Relaxed structures: CaHfN2

In CaHfN2, a fraction x of the Hf atoms was replaced by Sn. Every composition used one cell of 12 atoms with 3 of these sites, and the atoms and the lattice relaxed.

CaHfN2 (started in R-3m), relaxed in LAK (VASP):
{"group": "C2/m", "cell": {"a": 5.708, "b": 3.295, "c": 5.936, "beta": 108.71}, "sites": [["Ca", "2a", 0, 0, 0], ["Hf", "2d", 0, 0.5, 0.5], ["N", "4i", 0.2373, 0, 0.712]]}

CaHfN2 (R-3m), relaxed in MS0 (VASP):
{"group": "R-3m", "cell": {"a": 3.273, "c": 16.787}, "sites": [["Ca", "3a", 0, 0, 0], ["Hf", "3b", 0, 0, 0.5], ["N", "6c", 0, 0, 0.2371]]}

CaHfN2 (R-3m), relaxed in vdW-DF (SIESTA):
{"group": "R-3m", "cell": {"a": 3.323, "c": 16.978}, "sites": [["Ca", "3a", 0, 0, 0], ["Hf", "3b", 0, 0, 0.5], ["N", "6c", 0, 0, 0.2376]]}

Ca3Hf2SnN6 (C2/m), relaxed in PBEsol (VASP):
{"group": "C2/m", "cell": {"a": 5.665, "b": 9.811, "c": 5.866, "beta": 108.79}, "sites": [["Ca", "2b", 0, 0.5, 0], ["Ca", "4g", 0, 0.1664, 0], ["Hf", "4h", 0, 0.3331, 0.5], ["N", "4i", 0.231, 0.5, 0.7177], ["N", "8j", 0.2428, 0.1706, 0.7164], ["Sn", "2c", 0, 0, 0.5]]}

Ca3Hf2SnN6 (C2/m), relaxed in LAK (VASP):
{"group": "C2/m", "cell": {"a": 5.723, "b": 9.91, "c": 5.939, "beta": 108.74}, "sites": [["Ca", "2b", 0, 0.5, 0], ["Ca", "4g", 0, 0.166, 0], ["Hf", "4h", 0, 0.3331, 0.5], ["N", "4i", 0.2328, 0.5, 0.7155], ["N", "8j", 0.241, 0.1694, 0.7146], ["Sn", "2c", 0, 0, 0.5]]}

Ca3Hf2SnN6 (C2/m), relaxed in MS0 (VASP):
{"group": "C2/m", "cell": {"a": 5.692, "b": 9.857, "c": 5.912, "beta": 108.72}, "sites": [["Ca", "2b", 0, 0.5, 0], ["Ca", "4g", 0, 0.1657, 0], ["Hf", "4h", 0, 0.333, 0.5], ["N", "4i", 0.2307, 0.5, 0.7159], ["N", "8j", 0.2422, 0.1706, 0.7149], ["Sn", "2c", 0, 0, 0.5]]}

Ca3Hf2SnN6 (C2/m), relaxed in vdW-DF (SIESTA):
{"group": "C2/m", "cell": {"a": 5.804, "b": 10.048, "c": 5.995, "beta": 108.85}, "sites": [["Ca", "2b", 0, 0.5, 0], ["Ca", "4g", 0, 0.1657, 0], ["Hf", "4h", 0, 0.3329, 0.5], ["N", "4i", 0.2283, 0.5, 0.7187], ["N", "8j", 0.2447, 0.1722, 0.7173], ["Sn", "2c", 0, 0, 0.5]]}

Ca3HfSn2N6 (C2/m), relaxed in PBEsol (VASP):
{"group": "C2/m", "cell": {"a": 5.695, "b": 9.861, "c": 5.857, "beta": 108.93}, "sites": [["Ca", "2b", 0, 0.5, 0], ["Ca", "4g", 0, 0.1675, 0], ["Hf", "2c", 0, 0, 0.5], ["N", "4i", 0.2444, 0.5, 0.7187], ["N", "8j", 0.2372, 0.1643, 0.7194], ["Sn", "4h", 0, 0.3335, 0.5]]}

Ca3HfSn2N6 (C2/m), relaxed in MS0 (VASP):
{"group": "C2/m", "cell": {"a": 5.717, "b": 9.897, "c": 5.899, "beta": 108.85}, "sites": [["Ca", "2b", 0, 0.5, 0], ["Ca", "4g", 0, 0.1677, 0], ["Hf", "2c", 0, 0, 0.5], ["N", "4i", 0.2433, 0.5, 0.7167], ["N", "8j", 0.2367, 0.1645, 0.7173], ["Sn", "4h", 0, 0.3332, 0.5]]}

CaSnN2 (R-3m), relaxed in MS0 (VASP):
{"group": "R-3m", "cell": {"a": 3.316, "c": 16.595}, "sites": [["Ca", "3a", 0, 0, 0], ["N", "6c", 0, 0, 0.2391], ["Sn", "3b", 0, 0, 0.5]]}

CaSnN2 (started in R-3m), relaxed in vdW-DF (SIESTA):
{"group": "C2/m", "cell": {"a": 5.904, "b": 3.41, "c": 5.954, "beta": 109.29}, "sites": [["Ca", "2a", 0, 0, 0], ["N", "4i", 0.241, 0, 0.7231], ["Sn", "2d", 0, 0.5, 0.5]]}
